Relaxed structures: VFe2Sn

One point defect at a time was put into VFe2Sn: V vacancy; Sn-on-Fe antisite. The perfect cell has 32 atoms. Its lattice was held, and the atoms relaxed.

A neutral V vacancy in VFe2Sn (Fm-3m), 32-atom cell, spin-polarized, not the ground state, relaxed in PBEsol (VASP):
{"group": "Fm-3m", "cell": {"a": 11.802}, "sites": [["Fe", "32f", 0.1232, 0.1232, 0.3768], ["Fe", "32f", 0.1303, 0.1303, 0.1303], ["Sn", "8c", 0.25, 0.25, 0.25], ["Sn", "24e", 0, 0, 0.2423], ["V", "4b", 0, 0, 0.5], ["V", "24d", 0, 0.25, 0.25]]}

A neutral Sn-on-Fe antisite in VFe2Sn (Fm-3m), 32-atom cell, spin-polarized, not the ground state, relaxed in PBEsol (VASP):
{"group": "F-43m", "cell": {"a": 11.802}, "sites": [["Fe", "4a", 0, 0, 0], ["Fe", "4b", 0, 0, 0.5], ["Fe", "4c", 0.25, 0.25, 0.25], ["Fe", "24f", 0, 0, 0.2534], ["Fe", "24g", 0.0025, 0.25, 0.75], ["Sn", "4d", 0.25, 0.25, 0.75], ["Sn", "16e", 0.1176, 0.1176, 0.8824], ["Sn", "16e", 0.1265, 0.1265, 0.3735], ["V", "16e", 0.1188, 0.1188, 0.6188], ["V", "16e", 0.1266, 0.1266, 0.1266]]}
